Relaxed structures: Hf2ZrSSe5

In Hf2ZrSSe5, one Hf atom in 14 (site 1 of 2) was replaced by Sc, Nb or In. All runs used one cell of 63 atoms, in which the atoms and the lattice relaxed.

Sc substituting for Hf (site 1 of 2) in Hf2ZrSSe5 (P3m1), 1 in 14, relaxed in PBE+D3(BJ):
{"group": "P3", "cell": {"a": 9.808, "c": 17.941}, "sites": [["Hf", "1a", 0, 0, 0.6692], ["Hf", "3d", 0.1428, 0.7164, 0.3323], ["Hf", "3d", 0.1428, 0.7143, 0.6693], ["Hf", "3d", 0.4264, 0.1428, 0.332], ["Hf", "3d", 0.4285, 0.1428, 0.6693], ["S", "1c", "2/3", "1/3", 0.9161], ["S", "3d", 0.0953, 0.4762, 0.9161], ["S", "3d", 0.238, 0.1904, 0.9161], ["Sc", "1a", 0, 0, 0.3321], ["Se", "1b", "1/3", "2/3", 0.0852], ["Se", "1b", "1/3", "2/3", 0.4206], ["Se", "1b", "1/3", "2/3", 0.758], ["Se", "1c", "2/3", "1/3", 0.2438], ["Se", "1c", "2/3", "1/3", 0.5807], ["Se", "3d", 0.0476, 0.2381, 0.0853], ["Se", "3d", 0.0476, 0.238, 0.758], ["Se", "3d", 0.0482, 0.2407, 0.4208], ["Se", "3d", 0.0953, 0.4762, 0.5807], ["Se", "3d", 0.0958, 0.4761, 0.2435], ["Se", "3d", 0.2381, 0.1905, 0.5806], ["Se", "3d", 0.2407, 0.1925, 0.2435], ["Se", "3d", 0.4761, 0.3803, 0.4208], ["Se", "3d", 0.4762, 0.3809, 0.0852], ["Se", "3d", 0.4762, 0.381, 0.758], ["Zr", "1a", 0, 0, 0.9942], ["Zr", "3d", 0.1428, 0.7143, 0.9941], ["Zr", "3d", 0.4286, 0.1428, 0.994]]}

Nb substituting for Hf (site 1 of 2) in Hf2ZrSSe5 (P3m1), 1 in 14, spin-polarized, relaxed in PBE+D3(BJ):
{"group": "P3", "cell": {"a": 9.771, "c": 18.049}, "sites": [["Hf", "1a", 0, 0, 0.6697], ["Hf", "3d", 0.1425, 0.7155, 0.3323], ["Hf", "3d", 0.1429, 0.7142, 0.6693], ["Hf", "3d", 0.4271, 0.1424, 0.3321], ["Hf", "3d", 0.4286, 0.1429, 0.6695], ["Nb", "1a", 0, 0, 0.332], ["S", "1c", "2/3", "1/3", 0.9163], ["S", "3d", 0.0951, 0.4761, 0.9162], ["S", "3d", 0.2384, 0.1905, 0.9161], ["Se", "1b", "1/3", "2/3", 0.0849], ["Se", "1b", "1/3", "2/3", 0.4205], ["Se", "1b", "1/3", "2/3", 0.7578], ["Se", "1c", "2/3", "1/3", 0.2439], ["Se", "1c", "2/3", "1/3", 0.581], ["Se", "3d", 0.0463, 0.2327, 0.4203], ["Se", "3d", 0.0477, 0.2378, 0.0851], ["Se", "3d", 0.0478, 0.2383, 0.7579], ["Se", "3d", 0.095, 0.4761, 0.2436], ["Se", "3d", 0.0951, 0.476, 0.5808], ["Se", "3d", 0.2327, 0.1864, 0.244], ["Se", "3d", 0.2379, 0.1903, 0.5809], ["Se", "3d", 0.4759, 0.3809, 0.0852], ["Se", "3d", 0.4761, 0.381, 0.4207], ["Se", "3d", 0.4761, 0.381, 0.7579], ["Zr", "1a", 0, 0, 0.9936], ["Zr", "3d", 0.1429, 0.7143, 0.9939], ["Zr", "3d", 0.4287, 0.1429, 0.9942]]}

In substituting for Hf (site 1 of 2) in Hf2ZrSSe5 (P3m1), 1 in 14, relaxed in PBE+D3(BJ):
{"group": "P3", "cell": {"a": 9.822, "c": 17.972}, "sites": [["Hf", "1a", 0, 0, 0.6695], ["Hf", "3d", 0.1429, 0.7144, 0.6698], ["Hf", "3d", 0.1433, 0.7159, 0.332], ["Hf", "3d", 0.4273, 0.1433, 0.3323], ["Hf", "3d", 0.4285, 0.1428, 0.6697], ["In", "1a", 0, 0, 0.3321], ["S", "1c", "2/3", "1/3", 0.9159], ["S", "3d", 0.0954, 0.4763, 0.916], ["S", "3d", 0.238, 0.1905, 0.916], ["Se", "1b", "1/3", "2/3", 0.0847], ["Se", "1b", "1/3", "2/3", 0.4202], ["Se", "1b", "1/3", "2/3", 0.7582], ["Se", "1c", "2/3", "1/3", 0.2442], ["Se", "1c", "2/3", "1/3", 0.5813], ["Se", "3d", 0.0475, 0.238, 0.7581], ["Se", "3d", 0.0476, 0.2382, 0.0846], ["Se", "3d", 0.0503, 0.248, 0.4227], ["Se", "3d", 0.0953, 0.4763, 0.5814], ["Se", "3d", 0.096, 0.4746, 0.2436], ["Se", "3d", 0.2382, 0.1906, 0.5813], ["Se", "3d", 0.2482, 0.1979, 0.2416], ["Se", "3d", 0.4746, 0.3786, 0.4207], ["Se", "3d", 0.4763, 0.3809, 0.7582], ["Se", "3d", 0.4763, 0.381, 0.0846], ["Zr", "1a", 0, 0, 0.9939], ["Zr", "3d", 0.1428, 0.7143, 0.9937], ["Zr", "3d", 0.4285, 0.1429, 0.9936]]}
